Mo2AlCo5 (Amm2)

This crystal was derived from MoCo3 (P63/mmc) by replacing 16.7% of the Co by Rh in an ordered pattern, then replacing Rh by Al.

PBEsol: plane-wave DFT (our DFT code), gave the structure
HSE06: hybrid DFT (our DFT code), at the PBEsol geometry
SevenNet-l3i5: machine-learned potential, relaxed for itself
HSE03: hybrid DFT (our DFT code), at the PBEsol geometry

Computing times, on virtual CPUs of a shared AMD EPYC server
Method | k-points | One run
PBEsol (our DFT code) | 9×9×10 | 2.1 min on 2 CPUs
r2SCAN (VASP) | 9×9×10 | not given
HSE06 (our DFT code) | 7×7×8 | 2.2 min on 12 CPUs
HSE03 (our DFT code) | 7×7×8 | 1.8 min on 12 CPUs
SevenNet-l3i5 | n/a | under 1 s on 1 CPU
One run is the wall time to compute the 8-atom cell from scratch, at fixed geometry with those k-points, plus any analysis of its bands, orbitals and charges, which differs between methods.

HSE06 tends to make a metal's bands too wide and its moments too large, so a GGA is often nearer to measurement. HSE03 tends to make a metal's bands too wide and its moments too large, so a GGA is often nearer to measurement. HSE03 is the screened hybrid HSE with about the range that was first printed for it, which is shorter than HSE06's. The density of states is a broadened average over interpolated bands, and can be 20% or more from the value at the Fermi level itself. The spins were started parallel, and another order may lie lower.

{"space_group": "Amm2 (No. 38)", "abc_angstrom": [4.1, 5.163, 8.749], "angles": [90, 90, 90], "sites": [["Al", "2b", 0.5, 0, 0.1439], ["Co", "2a", 0, 0, 0.8417], ["Co", "4d", 0, 0.249, 0.0891], ["Co", "4e", 0.5, 0.2503, 0.4119], ["Mo", "2b", 0.5, 0, 0.6695], ["Mo", "2a", 0, 0, 0.3427]]}

At 0 K, SevenNet-l3i5 finds no imaginary vibration in a supercell of 64 atoms.

Formation energy (eV/atom): PBEsol gives −0.112, SevenNet-l3i5 gives −0.143
Spin moment per atom (μB): PBEsol gives 0.06, HSE06 gives 1.09, HSE03 gives 1.08
Volume per atom (Å³): PBEsol gives 11.58, SevenNet-l3i5 gives 12.08
Bulk modulus (GPa): SevenNet-l3i5 gives 218
Density of states at E_F (states/eV per atom): PBEsol gives 0.98, HSE06 gives 0.36, HSE03 gives 0.44

It has no band gap in PBEsol, and the states at the Fermi level are mainly Co d. It has none in HSE06 or HSE03 either.